Relaxed structures: Hf2Mn3Ge

One point defect at a time was put into Hf2Mn3Ge: Mn vacancy; Hf vacancy. The perfect cell has 24 atoms. Its lattice was held, and the atoms relaxed.

Hf2Mn3Ge (R-3m), spin-polarized, relaxed in PBEsol:
{"group": "R-3m", "cell": {"a": 4.884, "c": 12.24}, "sites": [["Ge", "3a", 0, 0, 0], ["Hf", "6c", 0, 0, 0.3795], ["Mn", "9d", 0, 0.5, 0.5]]}

Hf2Mn3Ge (R-3m), spin-polarized, relaxed in r2SCAN (doubtful):
{"group": "R-3m", "cell": {"a": 5.195, "c": 12.389}, "sites": [["Ge", "3a", 0, 0, 0], ["Hf", "6c", 0, 0, 0.3745], ["Mn", "9d", 0, 0.5, 0.5]]}

A neutral Mn vacancy in Hf2Mn3Ge (R-3m), 24-atom cell, spin-polarized, relaxed in PBEsol:
{"group": "C2/m", "cell": {"a": 9.92, "b": 9.769, "c": 6.961, "beta": 91.23}, "sites": [["Ge", "4h", 0, 0.2492, 0.5], ["Ge", "4i", 0.2462, 0, 0.9983], ["Hf", "4i", 0.1288, 0, 0.6198], ["Hf", "4i", 0.1301, 0.5, 0.6195], ["Hf", "8j", 0.1209, 0.2546, 0.8788], ["Mn", "2b", 0, 0.5, 0], ["Mn", "4f", 0.25, 0.25, 0.5], ["Mn", "8j", 0.1231, 0.1176, 0.2493], ["Mn", "8j", 0.1252, 0.3747, 0.2502]]}

A neutral Mn vacancy in Hf2Mn3Ge (R-3m), 24-atom cell, spin-polarized, relaxed in r2SCAN (doubtful):
{"group": "C2/m", "cell": {"a": 10.208, "b": 10.391, "c": 7.283, "beta": 91.45}, "sites": [["Ge", "4h", 0, 0.2533, 0.5], ["Ge", "4i", 0.2494, 0.5, 0.0044], ["Hf", "4i", 0.125, 0, 0.3741], ["Hf", "4i", 0.1276, 0.5, 0.3788], ["Hf", "8j", 0.1278, 0.2443, 0.1256], ["Mn", "2a", 0, 0, 0], ["Mn", "4f", 0.25, 0.25, 0.5], ["Mn", "8j", 0.1207, 0.3747, 0.7599], ["Mn", "8j", 0.123, 0.1256, 0.7506]]}

A neutral Hf vacancy in Hf2Mn3Ge (R-3m), 24-atom cell, spin-polarized, relaxed in PBEsol:
{"group": "R3m", "cell": {"a": 9.769, "c": 12.24}, "sites": [["Ge", "3a", 0, 0, 0.9989], ["Ge", "9b", 0.0006, 0.5003, 0.002], ["Hf", "3a", 0, 0, 0.6026], ["Hf", "9b", 0.0025, 0.5012, 0.3797], ["Hf", "9b", 0.1755, 0.351, 0.959], ["Mn", "9b", 0.0832, 0.1663, 0.1629], ["Mn", "9b", 0.1644, 0.0822, 0.8344], ["Mn", "18c", 0.0806, 0.4128, 0.1675]]}

A neutral Hf vacancy in Hf2Mn3Ge (R-3m), 24-atom cell, spin-polarized, relaxed in r2SCAN (doubtful):
{"group": "R3m", "cell": {"a": 10.391, "c": 12.389}, "sites": [["Ge", "3a", 0, 0, 0.0008], ["Ge", "9b", 0.0022, 0.5011, 0.0006], ["Hf", "3a", 0, 0, 0.3766], ["Hf", "9b", 0.0021, 0.5011, 0.6248], ["Hf", "9b", 0.0125, 0.5062, 0.3727], ["Mn", "9b", 0.0831, 0.1662, 0.1658], ["Mn", "9b", 0.1704, 0.0852, 0.8419], ["Mn", "18c", 0.0792, 0.411, 0.1641]]}
